Relaxed structures: LiF2H

In LiF2H, one F atom in 16 was replaced by O or S. All runs used one cell of 32 atoms, in which the atoms and the lattice relaxed.

O substituting for F in LiF2H (R-3m), 1 in 16, spin-polarized, relaxed in r2SCAN (VASP):
{"group": "R3m", "cell": {"a": 5.866, "c": 26.48}, "sites": [["F", "3a", 0, 0, 0.201], ["F", "3a", 0, 0, 0.7082], ["F", "3a", 0, 0, 0.7942], ["F", "9b", 0.0007, 0.5004, 0.7063], ["F", "9b", 0.0014, 0.5007, 0.2071], ["F", "9b", 0.0021, 0.5011, 0.2932], ["F", "9b", 0.1697, 0.3394, 0.1255], ["H", "3a", 0, 0, 0.2521], ["H", "3a", 0, 0, 0.7525], ["H", "9b", 0.0025, 0.5012, 0.2493], ["H", "9b", 0.1681, 0.3363, 0.0833], ["Li", "3a", 0, 0, 0.5], ["Li", "3a", 0, 0, 0.9992], ["Li", "9b", 0.1694, 0.3388, 0.8335], ["Li", "9b", 0.1709, 0.3418, 0.3357], ["O", "3a", 0, 0, 0.2915]]}

O substituting for F in LiF2H (R-3m), 1 in 16, spin-polarized, relaxed in PBEsol (Quantum ESPRESSO):
{"group": "R3m", "cell": {"a": 5.957, "c": 26.556}, "sites": [["F", "3a", 0, 0, 0.2013], ["F", "3a", 0, 0, 0.7078], ["F", "3a", 0, 0, 0.794], ["F", "9b", 0.0007, 0.5004, 0.7063], ["F", "9b", 0.0014, 0.5007, 0.207], ["F", "9b", 0.0016, 0.5008, 0.2933], ["F", "9b", 0.1695, 0.3389, 0.1257], ["H", "3a", 0, 0, 0.2513], ["H", "3a", 0, 0, 0.7518], ["H", "9b", 0.0022, 0.5011, 0.2495], ["H", "9b", 0.168, 0.3359, 0.0832], ["Li", "3a", 0, 0, 0.4998], ["Li", "3a", 0, 0, 0.9994], ["Li", "9b", 0.1696, 0.3391, 0.3357], ["Li", "9b", 0.1696, 0.3392, 0.8337], ["O", "3a", 0, 0, 0.2916]]}

S substituting for F in LiF2H (R-3m), 1 in 16, spin-polarized, relaxed in r2SCAN (VASP):
{"group": "R3m", "cell": {"a": 6.018, "c": 27.016}, "sites": [["F", "3a", 0, 0, 0.1858], ["F", "3a", 0, 0, 0.7111], ["F", "3a", 0, 0, 0.7954], ["F", "9b", 0.0004, 0.5002, 0.2092], ["F", "9b", 0.0036, 0.5018, 0.7075], ["F", "9b", 0.0053, 0.5027, 0.2946], ["F", "9b", 0.1783, 0.3566, 0.125], ["H", "3a", 0, 0, 0.232], ["H", "3a", 0, 0, 0.7546], ["H", "9b", 0.0037, 0.5019, 0.2517], ["H", "9b", 0.1723, 0.3447, 0.0842], ["Li", "3a", 0, 0, 0.0001], ["Li", "3a", 0, 0, 0.5023], ["Li", "9b", 0.0045, 0.5023, 0.4989], ["Li", "9b", 0.1781, 0.3561, 0.34], ["S", "3a", 0, 0, 0.2851]]}

S substituting for F in LiF2H (R-3m), 1 in 16, spin-polarized, relaxed in PBEsol (Quantum ESPRESSO):
{"group": "R3m", "cell": {"a": 6.099, "c": 27.1}, "sites": [["F", "3a", 0, 0, 0.3135], ["F", "3a", 0, 0, 0.7045], ["F", "3a", 0, 0, 0.789], ["F", "9b", 0.0221, 0.5111, 0.7079], ["F", "9b", 0.1669, 0.3337, 0.6241], ["F", "9b", 0.1684, 0.3368, 0.1256], ["F", "9b", 0.1691, 0.3381, 0.5387], ["H", "3a", 0, 0, 0.2686], ["H", "3a", 0, 0, 0.7458], ["H", "9b", 0.0103, 0.5051, 0.7493], ["H", "9b", 0.1685, 0.3371, 0.5818], ["Li", "3a", 0, 0, 0.5008], ["Li", "3a", 0, 0, 0.9984], ["Li", "9b", 0.0214, 0.5107, 0.4932], ["Li", "9b", 0.1689, 0.3378, 0.3345], ["S", "3a", 0, 0, 0.2142]]}
